Relaxed structures: CaZrO3

Hydrostatic pressure was applied to CaZrO3. The atoms and the lattice relaxed at each pressure.

CaZrO3 (Pm-3m), unstable to distortion according to a learned potential, relaxed in optB88-vdW (VASP):
{"group": "Pm-3m", "cell": {"a": 4.124}, "sites": [["Ca", "1a", 0, 0, 0], ["O", "3c", 0, 0.5, 0.5], ["Zr", "1b", 0.5, 0.5, 0.5]]}

CaZrO3 (Pm-3m), unstable to distortion according to a learned potential, relaxed in rSCAN (VASP):
{"group": "Pm-3m", "cell": {"a": 4.108}, "sites": [["Ca", "1a", 0, 0, 0], ["O", "3c", 0, 0.5, 0.5], ["Zr", "1b", 0.5, 0.5, 0.5]]}

CaZrO3 (Pm-3m), at 1.5 GPa, relaxed in r2SCAN (our DFT code):
{"group": "Pm-3m", "cell": {"a": 4.1}, "sites": [["Ca", "1a", 0, 0, 0], ["O", "3c", 0, 0.5, 0.5], ["Zr", "1b", 0.5, 0.5, 0.5]]}

CaZrO3 (Pm-3m), at 1.5 GPa, relaxed in optB88-vdW (VASP):
{"group": "Pm-3m", "cell": {"a": 4.111}, "sites": [["Ca", "1a", 0, 0, 0], ["O", "3c", 0, 0.5, 0.5], ["Zr", "1b", 0.5, 0.5, 0.5]]}

CaZrO3 (Pm-3m), at 1.5 GPa, relaxed in rSCAN (VASP):
{"group": "Pm-3m", "cell": {"a": 4.096}, "sites": [["Ca", "1a", 0, 0, 0], ["O", "3c", 0, 0.5, 0.5], ["Zr", "1b", 0.5, 0.5, 0.5]]}

CaZrO3 (Pm-3m), at 3 GPa, relaxed in r2SCAN (our DFT code):
{"group": "Pm-3m", "cell": {"a": 4.088}, "sites": [["Ca", "1a", 0, 0, 0], ["O", "3c", 0, 0.5, 0.5], ["Zr", "1b", 0.5, 0.5, 0.5]]}

CaZrO3 (Pm-3m), at 3 GPa, relaxed in optB88-vdW (VASP):
{"group": "Pm-3m", "cell": {"a": 4.099}, "sites": [["Ca", "1a", 0, 0, 0], ["O", "3c", 0, 0.5, 0.5], ["Zr", "1b", 0.5, 0.5, 0.5]]}

CaZrO3 (Pm-3m), at 3 GPa, relaxed in rSCAN (VASP):
{"group": "Pm-3m", "cell": {"a": 4.085}, "sites": [["Ca", "1a", 0, 0, 0], ["O", "3c", 0, 0.5, 0.5], ["Zr", "1b", 0.5, 0.5, 0.5]]}

CaZrO3 (Pm-3m), at 6 GPa, relaxed in r2SCAN (our DFT code):
{"group": "Pm-3m", "cell": {"a": 4.067}, "sites": [["Ca", "1a", 0, 0, 0], ["O", "3c", 0, 0.5, 0.5], ["Zr", "1b", 0.5, 0.5, 0.5]]}

CaZrO3 (Pm-3m), at 6 GPa, relaxed in PBEsol (our DFT code):
{"group": "Pm-3m", "cell": {"a": 4.052}, "sites": [["Ca", "1a", 0, 0, 0], ["O", "3c", 0, 0.5, 0.5], ["Zr", "1b", 0.5, 0.5, 0.5]]}

CaZrO3 (Pm-3m), at 6 GPa, relaxed in optB88-vdW (VASP):
{"group": "Pm-3m", "cell": {"a": 4.077}, "sites": [["Ca", "1a", 0, 0, 0], ["O", "3c", 0, 0.5, 0.5], ["Zr", "1b", 0.5, 0.5, 0.5]]}

CaZrO3 (Pm-3m), at 6 GPa, relaxed in rSCAN (VASP):
{"group": "Pm-3m", "cell": {"a": 4.063}, "sites": [["Ca", "1a", 0, 0, 0], ["O", "3c", 0, 0.5, 0.5], ["Zr", "1b", 0.5, 0.5, 0.5]]}
